Computed properties of CoPd2In2 (P3m1)

This crystal was built from CoAu2In2 (P3m1; itself made from Au3In2 by substitution) by replacing Au by Pd.

Method
The DFT code relaxed the cell in PBEsol, with the DFT code's soft PAW datasets, plane waves to 420 eV, Gaussian smearing of 0.1 eV. A copy was also relaxed with the hybrid HSE06, the machine-learned potential PET-OMat-S and r2SCAN.

Computing times, on virtual CPUs of a shared AMD EPYC server
Method | k-points | One run
PBEsol | 10×10×7 | 79 s on 1 CPU
r2SCAN | 10×10×7 | 96 s on 1 CPU
HSE06 | 8×8×6 | 3.2 min on 8 CPUs
PET-OMat-S | n/a | under 1 s on 1 CPU
PBEsol+DMFT (w2dynamics) | 12×12×8 | not given
One run is the wall time to compute the 5-atom cell from scratch, at fixed geometry with those k-points, plus any analysis of its bands, orbitals and charges, which differs between methods. DMFT's k-points and times are for primitive cells, which can have fewer atoms, and one run covers its bands and all the iterations of its loop.

HSE06 tends to make a metal's bands too wide and its moments too large, so a GGA is often nearer to measurement. The density of states is a broadened average over interpolated bands, and can be 20% or more from the value at the Fermi level itself. Bulk CoPd2In2 was computed with parallel spins. At its relaxed geometry under PBEsol, the lower of two antiparallel starts ends within 15 meV per magnetic atom, so the true order is left open.

Structure
Trigonal, P3m1 (No. 156), with a = 4.314 Å, c = 5.379 Å
Co 1b (1/3, 2/3, 0.141)
In 1c (2/3, 1/3, 0.327), 1b (1/3, 2/3, 0.650)
Pd 1c (2/3, 1/3, 0.833), 1a (0, 0, 0.048)

Properties
Property | Method and value
Formation energy (eV/atom) | PBEsol gives −0.126, PET-OMat-S gives −0.123
Spin moment per atom (μB) | PBEsol gives 0.24, HSE06 gives 0.41, r2SCAN gives 0.40
Volume per atom (Å³) | PBEsol gives 17.34, PET-OMat-S gives 18.31
Bulk modulus (GPa) | PET-OMat-S gives 100
Density of states at E_F (states/eV per atom) | PBEsol gives 0.85, HSE06 gives 0.36, r2SCAN gives 0.50
Highest phonon at Γ (cm⁻¹) | PBEsol gives 222, PET-OMat-S gives 194

It has no band gap in PBEsol, and the states at the Fermi level are mainly Co d and Pd d. It has none in HSE06 either. Dynamical mean-field theory (PBEsol+DMFT in w2dynamics; U = 7.3 eV and J = 0.88 eV on Co d; U = 5.1 eV and J = 0.7 eV on Pd d) describes the paramagnet at 600 K. Such results depend on U and J. The paramagnet is a metal whose quasiparticles are damped, so its mass enhancement is rough. It has a mass enhancement of 2.4 and unscreened d moments of up to 1.0 μB.

Stability
At 0 K, PBEsol finds no imaginary vibration at the zone centre.